Relaxed structures: CsCu4S3

One point defect at a time was put into CsCu4S3: Cu vacancy; Cs vacancy. The perfect cell has 32 atoms. Its lattice was held, and the atoms relaxed.

A neutral Cu vacancy in CsCu4S3 (P4/mmm), 32-atom cell, relaxed in r2SCAN:
{"group": "Imm2", "cell": {"a": 7.889, "b": 7.889, "c": 19.396}, "sites": [["Cs", "4c", 0.2487, 0, 0.252], ["Cs", "4c", 0.2492, 0.5, 0.2514], ["Cu", "2a", 0, 0, 0.0731], ["Cu", "2a", 0, 0, 0.571], ["Cu", "2a", 0, 0, 0.9296], ["Cu", "2b", 0, 0.5, 0.0686], ["Cu", "2b", 0, 0.5, 0.4197], ["Cu", "2b", 0, 0.5, 0.5748], ["Cu", "2b", 0, 0.5, 0.9286], ["Cu", "8e", 0.2414, 0.2311, 0.426], ["Cu", "8e", 0.2494, 0.2561, 0.5732], ["S", "4c", 0.248, 0.5, 0.4992], ["S", "4c", 0.2492, 0, 0.501], ["S", "4d", 0, 0.2482, 0.6338], ["S", "4d", 0, 0.2489, 0.8694], ["S", "4d", 0, 0.249, 0.366], ["S", "4d", 0, 0.2512, 0.1333]]}

A neutral Cu vacancy in CsCu4S3 (P4/mmm), 32-atom cell, relaxed in PBEsol:
{"group": "Imm2", "cell": {"a": 7.782, "b": 7.782, "c": 19.076}, "sites": [["Cs", "4c", 0.2484, 0.5, 0.2513], ["Cs", "4c", 0.2485, 0, 0.252], ["Cu", "2a", 0, 0, 0.0732], ["Cu", "2a", 0, 0, 0.572], ["Cu", "2a", 0, 0, 0.9291], ["Cu", "2b", 0, 0.5, 0.0683], ["Cu", "2b", 0, 0.5, 0.4188], ["Cu", "2b", 0, 0.5, 0.5754], ["Cu", "2b", 0, 0.5, 0.9278], ["Cu", "8e", 0.2428, 0.2377, 0.4264], ["Cu", "8e", 0.2491, 0.2532, 0.5734], ["S", "4c", 0.2472, 0.5, 0.499], ["S", "4c", 0.2477, 0, 0.5001], ["S", "4d", 0, 0.2463, 0.3647], ["S", "4d", 0, 0.2484, 0.636], ["S", "4d", 0, 0.2488, 0.8671], ["S", "4d", 0, 0.2513, 0.1349]]}

A neutral Cs vacancy in CsCu4S3 (P4/mmm), 32-atom cell, relaxed in r2SCAN:
{"group": "I4/mmm", "cell": {"a": 7.889, "c": 19.396}, "sites": [["Cs", "2b", 0, 0, 0.5], ["Cs", "4c", 0, 0.5, 0], ["Cu", "16n", 0, 0.2481, 0.1741], ["Cu", "16n", 0, 0.2501, 0.3221], ["S", "4d", 0, 0.5, 0.25], ["S", "4e", 0, 0, 0.2484], ["S", "16m", 0.2482, 0.2482, 0.3829]]}

A neutral Cs vacancy in CsCu4S3 (P4/mmm), 32-atom cell, relaxed in PBEsol:
{"group": "I4/mmm", "cell": {"a": 7.782, "c": 19.076}, "sites": [["Cs", "2b", 0, 0, 0.5], ["Cs", "4c", 0, 0.5, 0], ["Cu", "16n", 0, 0.2493, 0.3229], ["Cu", "16n", 0, 0.2493, 0.1746], ["S", "4d", 0, 0.5, 0.25], ["S", "4e", 0, 0, 0.2485], ["S", "16m", 0.2488, 0.2488, 0.3851]]}
